Ba3Sr3B2P2O6 (P-6m2)

Ba3Sr3B2P2O6 was built from Sr3BPO3 (P63/mmc) by replacing 50% of the Sr by Ba in an ordered pattern.

Method
We optimised the atoms and lattice with plane-wave r2SCAN in our DFT code, keeping the symmetry. We then ran G0W0@HSE06 (VASP) on the result. For comparison we relaxed it with PBEsol (our DFT code).

Computing times, on virtual CPUs of a shared AMD EPYC server
Method | k-points | One run
r2SCAN (our DFT code) | 5×5×2 | 63 s on 1 CPU
PBEsol (our DFT code) | 5×5×2 | 32 s on 1 CPU
r2SCAN+D3(BJ) (our DFT code) | 5×5×2 | 38 s on 1 CPU
MS-PBEl (VASP) | 5×5×2 | not given
HSE06 (VASP) | 3×3×1 | not given
HISS (our DFT code) | 3×3×1 | 50 s on 1 CPU
G0W0@HSE06 (VASP) | 3×3×1 | not given
evGW0@r2SCAN (VASP) | 3×3×1 | not given
One run is the wall time to compute the 16-atom cell from scratch, at fixed geometry with those k-points, plus any analysis of its bands, orbitals and charges, which differs between methods.

The G0W0@HSE06 gap is rough, as its basis and k-mesh aren't fully converged. The formation energy's elemental references include orthorhombic P.

Structure
data_Ba3Sr3B2P2O6
_symmetry_space_group_name_H-M 'P-6m2'
_symmetry_Int_Tables_number 187
_cell_length_a 5.397
_cell_length_b 5.397
_cell_length_c 13.193
_cell_angle_alpha 90
_cell_angle_beta 90
_cell_angle_gamma 120
loop_
_atom_site_label
_atom_site_fract_x
_atom_site_fract_y
_atom_site_fract_z
B1 0.3333 0.6667 0
B2 0.6667 0.3333 0.5
O1 0.0377 0.5189 0
O2 0.5184 0.0368 0.5
P1 0 0 0.2518
Sr1 0 0 0
Ba1 0 0 0.5
Sr2 0.3333 0.6667 0.3559
Ba2 0.6667 0.3333 0.1556

Properties
Property | Method and value
Band gap (eV) | r2SCAN gives 2.30, G0W0@HSE06 gives 3.39, PBEsol gives 1.83
Formation energy (eV/atom) | r2SCAN gives −2.520, PBEsol gives −2.339
Volume per atom (Å³) | r2SCAN gives 20.80, PBEsol gives 20.17
Mean static permittivity | r2SCAN gives 13.5, PBEsol gives 14.7

In r2SCAN the gap is indirect; the valence edge is mainly P p; the conduction edge is mainly Ba d and Sr d. The self-consistent evGW0@r2SCAN in the program VASP gives a band gap of 3.29 eV.

Stability
At 0 K, r2SCAN finds no imaginary vibration at the zone centre. Its r2SCAN energy of mixing from Sr3BPO3 and Ba3BPO3 in the P63/mmc structure is +19 meV/atom.